Computed properties of HfRh2Pd (P4/mmm)

This crystal was derived from TiRh2Pd (P4/mmm) by replacing Ti by Hf.

r2SCAN: meta-GGA DFT (our DFT code), gave the structure
HSE06: hybrid DFT (our DFT code), relaxed for itself

Computing times, on virtual CPUs of a shared AMD EPYC server
Method | k-points | One run
r2SCAN (our DFT code) | 10×10×10 | 40 s on 1 CPU
r2SCAN-L (VASP) | 10×10×10 | not given
LAK (VASP) | 10×10×10 | not given
HSE06 (our DFT code) | 8×8×8 | 31 s on 4 CPUs
One run is the wall time to compute the 4-atom cell from scratch, at fixed geometry with those k-points, plus any analysis of its bands, orbitals and charges, which differs between methods.

The plasma energy is the unscreened one, from the bands' slopes on the Fermi surface, which was sampled on a fine grid of its own, and not on the k-mesh. It is not the plasmon's energy, which is shifted by transitions between bands. Among metals that have been measured, Drude fits to optical data mostly come within 10% of such values for simple and noble metals. They are up to about 40% lower for transition metals and their compounds, and lower still for strongly correlated ones. The mean over directions is a root mean square. Spin-orbit coupling can matter with Hf: in tests on metals with 5d elements, it lowered the plasma energy by 5% typically and 17% at most. The resistivity is only the part that phonons cause in a perfect, ordered crystal, by the Boltzmann equation with harmonic phonons and no thermal expansion. In tests, half of 74 compounds measured 1.1 to 2 times r2SCAN's value, or 1.2 to 2.1 times PBEsol's, in part from their defects. A quarter measured more, carbides often several times as much, and a few about a third less than was computed. Spin-orbit coupling is left out, and can matter with Hf: in tests with Ta, W, Re, Ir and Pt, leaving it out put the resistivity 4 to 36% low. The mean over directions is the inverse of the mean conductivity, and is near a polycrystal's value. HSE06 tends to make a metal's bands too wide and its moments too large, so a GGA is often nearer to measurement.

Property | r2SCAN | HSE06
Formation energy (eV/atom) | −0.775 | −0.909
Volume per atom (Å³) | 15.24 | 15.14
Resistivity from phonons at 300 K (mean over directions), in μΩ cm | 13.4 | n/a
Drude plasma energy (mean over directions), in eV | 5.43 | n/a

It has no band gap in r2SCAN, and the states at the Fermi level are mainly Rh d. It has none in HSE06 either.

At 0 K, r2SCAN finds no imaginary vibration in a supercell of 144 atoms.

data_HfRh2Pd
_symmetry_space_group_name_H-M 'P4/mmm'
_symmetry_Int_Tables_number 123
_cell_length_a 3.977
_cell_length_b 3.977
_cell_length_c 3.854
_cell_angle_alpha 90
_cell_angle_beta 90
_cell_angle_gamma 90
loop_
_atom_site_label
_atom_site_fract_x
_atom_site_fract_y
_atom_site_fract_z
Hf1 0 0 0
Rh1 0 0.5 0.5
Pd1 0.5 0.5 0